Relaxed structures: NiAu2Zn2

Films of NiAu2Zn2 with (001) faces were cut to different thicknesses. Each has the bulk's composition, and bare surfaces. Indices refer to the conventional cell of the ordered crystal (C2/m). The in-plane lattice was held at the bulk's, and all atoms relaxed.

NiAu2Zn2 (C2/m), relaxed in PBEsol (VASP):
{"group": "C2/m", "cell": {"a": 9.265, "b": 2.938, "c": 6.574, "beta": 126.92}, "sites": [["Au", "4i", 0.2001, 0, 0.778], ["Ni", "2a", 0, 0, 0], ["Zn", "4i", 0.0866, 0.5, 0.3635]]}

The (001) surface of NiAu2Zn2 (C2/m), 5.3 Å film, relaxed in r2SCAN (VASP):
5
Lattice="2.9752 0 0 -1.4876 4.6598 0 0 0 16.8554" pbc="T T F"
Au 0 0.719 6.894
Zn 1.488 2.78 6.851
Ni 0 3.924 8.428
Zn 0 0.407 10.004
Au 1.488 2.469 9.961

The (001) surface of NiAu2Zn2 (C2/m), 5.3 Å film, relaxed in PBEsol (VASP):
5
Lattice="2.9384 0 0 -1.4692 4.6323 0 0 0 16.8554" pbc="T T F"
Zn 1.469 3.01 6.709
Au 0 0.948 7.1
Ni 0 3.9 8.428
Au 1.469 2.22 9.756
Zn 0 0.159 10.146

The (001) surface of NiAu2Zn2 (C2/m), 10.6 Å film, relaxed in r2SCAN (VASP):
10
Lattice="2.9752 0 0 -1.4876 4.6598 0 0 0 22.1547" pbc="T T F"
Zn 1.488 3.128 6.734
Au 0 1.044 7.075
Ni 0 4.048 8.467
Au 1.488 2.093 9.567
Zn 1.488 4.637 10.363
Zn 0 2.474 11.792
Au 1.488 0.358 12.588
Ni 1.488 3.063 13.688
Au 0 1.408 15.08
Zn 0 3.983 15.421

The (001) surface of NiAu2Zn2 (C2/m), 10.6 Å film, relaxed in PBEsol (VASP):
10
Lattice="2.9384 0 0 -1.4692 4.6323 0 0 0 22.1547" pbc="T T F"
Zn 1.469 3.129 6.732
Au 0 1.051 7.145
Ni 0 3.992 8.5
Au 1.469 2.016 9.557
Zn 1.469 4.555 10.407
Zn 0 2.514 11.748
Au 1.469 0.421 12.598
Ni 1.469 3.077 13.655
Au 0 1.386 15.01
Zn 0 3.94 15.423

The (001) surface of NiAu2Zn2 (C2/m), 15.9 Å film, relaxed in r2SCAN (VASP):
15
Lattice="2.9752 0 0 -1.4876 4.6598 0 0 0 27.4541" pbc="T T F"
Zn 1.488 3.104 6.738
Au 0 1.026 7.098
Ni 0 4.018 8.466
Au 1.488 2.077 9.589
Zn 1.488 4.623 10.357
Zn 0 2.529 11.823
Au 1.488 0.414 12.55
Ni 1.488 3.188 13.727
Au 0 1.301 14.904
Zn 0 3.846 15.632
Zn 1.488 1.753 17.097
Au 1.488 4.299 17.865
Ni 0 2.357 18.988
Au 1.488 0.689 20.356
Zn 1.488 3.271 20.716

The (001) surface of NiAu2Zn2 (C2/m), 15.9 Å film, relaxed in PBEsol (VASP):
15
Lattice="2.9384 0 0 -1.4692 4.6323 0 0 0 27.4541" pbc="T T F"
Zn 1.469 3.096 6.741
Au 0 1.023 7.187
Ni 0 3.942 8.508
Au 1.469 1.982 9.601
Zn 1.469 4.518 10.407
Zn 0 2.535 11.804
Au 1.469 0.439 12.567
Ni 1.469 3.169 13.727
Au 0 1.266 14.887
Zn 0 3.802 15.65
Zn 1.469 1.819 17.048
Au 1.469 4.356 17.854
Ni 0 2.396 18.946
Au 1.469 0.682 20.267
Zn 1.469 3.241 20.713
